Relaxed structures: CdTeMoO6

A uniaxial stress strained CdTeMoO6 along [110]. Positive strain is tensile. The atoms and the rest of the lattice relaxed, so that the only stress is the imposed one.

CdTeMoO6 (P-421m), relaxed in r2SCAN+rVV10:
{"group": "P-42_1m", "cell": {"a": 5.261, "c": 8.994}, "sites": [["Cd", "2a", 0, 0, 0], ["Mo", "2c", 0, 0.5, 0.6845], ["O", "4e", 0.1822, 0.6822, 0.568], ["O", "4e", 0.194, 0.306, 0.1258], ["O", "4e", 0.2177, 0.2823, 0.7868], ["Te", "2c", 0, 0.5, 0.2616]]}

CdTeMoO6 (P-421m), relaxed in rVV10:
{"group": "P-42_1m", "cell": {"a": 5.344, "c": 9.098}, "sites": [["Cd", "2a", 0, 0, 0], ["Mo", "2c", 0, 0.5, 0.6813], ["O", "4e", 0.1824, 0.6824, 0.5648], ["O", "4e", 0.1946, 0.3054, 0.1263], ["O", "4e", 0.2153, 0.2847, 0.7844], ["Te", "2c", 0, 0.5, 0.2636]]}

CdTeMoO6 (P-421m), +1% uniaxial strain along [110], relaxed in r2SCAN+rVV10:
{"group": "Cmm2", "cell": {"a": 7.414, "b": 7.515, "c": 8.972}, "sites": [["Cd", "4c", 0.25, 0.25, 0.0013], ["Mo", "2a", 0, 0, 0.3137], ["Mo", "2b", 0, 0.5, 0.6834], ["O", "4d", 0.1822, 0, 0.4312], ["O", "4d", 0.1946, 0.5, 0.1255], ["O", "4d", 0.2171, 0.5, 0.7874], ["O", "4e", 0, 0.1924, 0.8749], ["O", "4e", 0, 0.2181, 0.2135], ["O", "4e", 0, 0.3192, 0.5671], ["Te", "2a", 0, 0, 0.7393], ["Te", "2b", 0, 0.5, 0.2619]]}

CdTeMoO6 (P-421m), +1% uniaxial strain along [110], relaxed in rVV10:
{"group": "Cmm2", "cell": {"a": 7.533, "b": 7.634, "c": 9.075}, "sites": [["Cd", "4c", 0.25, 0.25, 0.0013], ["Mo", "2a", 0, 0, 0.317], ["Mo", "2b", 0, 0.5, 0.6803], ["O", "4d", 0.1824, 0, 0.4344], ["O", "4d", 0.195, 0.5, 0.1261], ["O", "4d", 0.2148, 0.5, 0.7849], ["O", "4e", 0, 0.193, 0.8743], ["O", "4e", 0, 0.2155, 0.2159], ["O", "4e", 0, 0.319, 0.5639], ["Te", "2a", 0, 0, 0.7373], ["Te", "2b", 0, 0.5, 0.2639]]}

CdTeMoO6 (P-421m), +2% uniaxial strain along [110], relaxed in r2SCAN+rVV10:
{"group": "Cmm2", "cell": {"a": 7.388, "b": 7.589, "c": 8.953}, "sites": [["Cd", "4c", 0.25, 0.25, 0.0027], ["Mo", "2a", 0, 0, 0.312], ["Mo", "2b", 0, 0.5, 0.6823], ["O", "4d", 0.1823, 0, 0.4303], ["O", "4d", 0.195, 0.5, 0.1252], ["O", "4d", 0.2166, 0.5, 0.7879], ["O", "4e", 0, 0.1908, 0.8756], ["O", "4e", 0, 0.2182, 0.2138], ["O", "4e", 0, 0.3205, 0.5662], ["Te", "2a", 0, 0, 0.7402], ["Te", "2b", 0, 0.5, 0.262]]}

CdTeMoO6 (P-421m), +2% uniaxial strain along [110], relaxed in rVV10:
{"group": "Cmm2", "cell": {"a": 7.508, "b": 7.709, "c": 9.054}, "sites": [["Cd", "4c", 0.25, 0.25, 0.0027], ["Mo", "2a", 0, 0, 0.3154], ["Mo", "2b", 0, 0.5, 0.6793], ["O", "4d", 0.1825, 0, 0.4336], ["O", "4d", 0.1954, 0.5, 0.1258], ["O", "4d", 0.2143, 0.5, 0.7855], ["O", "4e", 0, 0.1916, 0.8749], ["O", "4e", 0, 0.2156, 0.216], ["O", "4e", 0, 0.3204, 0.5631], ["Te", "2a", 0, 0, 0.7382], ["Te", "2b", 0, 0.5, 0.2641]]}

CdTeMoO6 (P-421m), +3% uniaxial strain along [110], relaxed in r2SCAN+rVV10:
{"group": "Cmm2", "cell": {"a": 7.363, "b": 7.664, "c": 8.935}, "sites": [["Cd", "4c", 0.25, 0.25, 0.004], ["Mo", "2a", 0, 0, 0.3104], ["Mo", "2b", 0, 0.5, 0.6813], ["O", "4d", 0.1824, 0, 0.4294], ["O", "4d", 0.1955, 0.5, 0.1249], ["O", "4d", 0.216, 0.5, 0.7884], ["O", "4e", 0, 0.1893, 0.8763], ["O", "4e", 0, 0.2183, 0.2139], ["O", "4e", 0, 0.3218, 0.5654], ["Te", "2a", 0, 0, 0.7411], ["Te", "2b", 0, 0.5, 0.2622]]}

CdTeMoO6 (P-421m), +3% uniaxial strain along [110], relaxed in rVV10:
{"group": "Cmm2", "cell": {"a": 7.485, "b": 7.785, "c": 9.032}, "sites": [["Cd", "4c", 0.25, 0.25, 0.004], ["Mo", "2a", 0, 0, 0.3139], ["Mo", "2b", 0, 0.5, 0.6784], ["O", "4d", 0.1825, 0, 0.4329], ["O", "4d", 0.1957, 0.5, 0.1255], ["O", "4d", 0.2138, 0.5, 0.786], ["O", "4e", 0, 0.1902, 0.8756], ["O", "4e", 0, 0.2154, 0.216], ["O", "4e", 0, 0.3219, 0.5622], ["Te", "2a", 0, 0, 0.7391], ["Te", "2b", 0, 0.5, 0.2644]]}

CdTeMoO6 (P-421m), +3% uniaxial strain along [110], other dimensions held, relaxed in r2SCAN+rVV10:
{"group": "Cmm2", "cell": {"a": 7.441, "b": 7.664, "c": 8.993}, "sites": [["Cd", "4c", 0.25, 0.25, 0.0031], ["Mo", "2a", 0, 0, 0.3101], ["Mo", "2b", 0, 0.5, 0.6836], ["O", "4d", 0.181, 0, 0.4276], ["O", "4d", 0.1933, 0.5, 0.1232], ["O", "4d", 0.2162, 0.5, 0.7883], ["O", "4e", 0, 0.1888, 0.878], ["O", "4e", 0, 0.2177, 0.2131], ["O", "4e", 0, 0.3222, 0.5683], ["Te", "2a", 0, 0, 0.7432], ["Te", "2b", 0, 0.5, 0.2595]]}

CdTeMoO6 (P-421m), +3% uniaxial strain along [110], other dimensions held, relaxed in rVV10:
{"group": "Cmm2", "cell": {"a": 7.558, "b": 7.785, "c": 9.098}, "sites": [["Cd", "4c", 0.25, 0.25, 0.0032], ["Mo", "2a", 0, 0, 0.3138], ["Mo", "2b", 0, 0.5, 0.6802], ["O", "4d", 0.1814, 0, 0.4311], ["O", "4d", 0.1937, 0.5, 0.124], ["O", "4d", 0.2139, 0.5, 0.7856], ["O", "4e", 0, 0.1895, 0.8773], ["O", "4e", 0, 0.2149, 0.2155], ["O", "4e", 0, 0.3221, 0.5648], ["Te", "2a", 0, 0, 0.7412], ["Te", "2b", 0, 0.5, 0.2618]]}
